Relaxed structures: Cd6Se5Te

In Cd6Se5Te, every Cd atom was replaced by Mg, Zn, Hg or Pb. Each began in the structure of Cd6Se5Te, and the atoms and the lattice relaxed within its symmetry.

Cd6Se5Te (P3m1), relaxed in PBE:
{"group": "P3m1", "cell": {"a": 4.432, "c": 21.725}, "sites": [["Cd", "1a", 0, 0, 0.1581], ["Cd", "1a", 0, 0, 0.5053], ["Cd", "1a", 0, 0, 0.8316], ["Cd", "1c", "2/3", "1/3", 0.3426], ["Cd", "1c", "2/3", "1/3", 0.6684], ["Cd", "1c", "2/3", "1/3", 0.9947], ["Se", "1a", 0, 0, 0.629], ["Se", "1a", 0, 0, 0.9554], ["Se", "1c", "2/3", "1/3", 0.1186], ["Se", "1c", "2/3", "1/3", 0.4658], ["Se", "1c", "2/3", "1/3", 0.7922], ["Te", "1a", 0, 0, 0.2901]]}

Mg6Se5Te (P3m1), relaxed in r2SCAN:
{"group": "P3m1", "cell": {"a": 4.28, "c": 20.763}, "sites": [["Mg", "1a", 0, 0, 0.1549], ["Mg", "1a", 0, 0, 0.5064], ["Mg", "1a", 0, 0, 0.8307], ["Mg", "1c", "2/3", "1/3", 0.3442], ["Mg", "1c", "2/3", "1/3", 0.6685], ["Mg", "1c", "2/3", "1/3", 0.993], ["Se", "1a", 0, 0, 0.6306], ["Se", "1a", 0, 0, 0.955], ["Se", "1c", "2/3", "1/3", 0.1173], ["Se", "1c", "2/3", "1/3", 0.4684], ["Se", "1c", "2/3", "1/3", 0.7928], ["Te", "1a", 0, 0, 0.2899]]}

Zn6Se5Te (P3m1), relaxed in PBE:
{"group": "P3m1", "cell": {"a": 4.102, "c": 20.208}, "sites": [["Se", "1a", 0, 0, 0.6285], ["Se", "1a", 0, 0, 0.9551], ["Se", "1c", "2/3", "1/3", 0.1184], ["Se", "1c", "2/3", "1/3", 0.4653], ["Se", "1c", "2/3", "1/3", 0.7918], ["Te", "1a", 0, 0, 0.2905], ["Zn", "1a", 0, 0, 0.1584], ["Zn", "1a", 0, 0, 0.5053], ["Zn", "1a", 0, 0, 0.8318], ["Zn", "1c", "2/3", "1/3", 0.3429], ["Zn", "1c", "2/3", "1/3", 0.6686], ["Zn", "1c", "2/3", "1/3", 0.9951]]}

Hg6Se5Te (P3m1), relaxed in PBE:
{"group": "P3m1", "cell": {"a": 4.471, "c": 21.982}, "sites": [["Hg", "1a", 0, 0, 0.159], ["Hg", "1a", 0, 0, 0.505], ["Hg", "1a", 0, 0, 0.8316], ["Hg", "1c", "2/3", "1/3", 0.3424], ["Hg", "1c", "2/3", "1/3", 0.6683], ["Hg", "1c", "2/3", "1/3", 0.9949], ["Se", "1a", 0, 0, 0.6285], ["Se", "1a", 0, 0, 0.9556], ["Se", "1c", "2/3", "1/3", 0.1191], ["Se", "1c", "2/3", "1/3", 0.4649], ["Se", "1c", "2/3", "1/3", 0.792], ["Te", "1a", 0, 0, 0.2904]]}

Pb6Se5Te (P3m1), relaxed in r2SCAN:
{"group": "P3m1", "cell": {"a": 5.266, "c": 18.561}, "sites": [["Pb", "1a", 0, 0, 0.1394], ["Pb", "1a", 0, 0, 0.4859], ["Pb", "1a", 0, 0, 0.8128], ["Pb", "1c", "2/3", "1/3", 0.313], ["Pb", "1c", "2/3", "1/3", 0.6472], ["Pb", "1c", "2/3", "1/3", 0.9786], ["Se", "1a", 0, 0, 0.6486], ["Se", "1a", 0, 0, 0.9765], ["Se", "1c", "2/3", "1/3", 0.1437], ["Se", "1c", "2/3", "1/3", 0.4812], ["Se", "1c", "2/3", "1/3", 0.8125], ["Te", "1a", 0, 0, 0.3124]]}

Hg6Se5Te (P3m1), held on the lattice of Cd6Se5Te, relaxed in PBE:
{"group": "P3m1", "cell": {"a": 4.433, "c": 21.725}, "sites": [["Hg", "1a", 0, 0, 0.1588], ["Hg", "1a", 0, 0, 0.505], ["Hg", "1a", 0, 0, 0.8315], ["Hg", "1c", "2/3", "1/3", 0.3425], ["Hg", "1c", "2/3", "1/3", 0.6683], ["Hg", "1c", "2/3", "1/3", 0.9946], ["Se", "1a", 0, 0, 0.6287], ["Se", "1a", 0, 0, 0.9557], ["Se", "1c", "2/3", "1/3", 0.1191], ["Se", "1c", "2/3", "1/3", 0.4653], ["Se", "1c", "2/3", "1/3", 0.7922], ["Te", "1a", 0, 0, 0.2901]]}
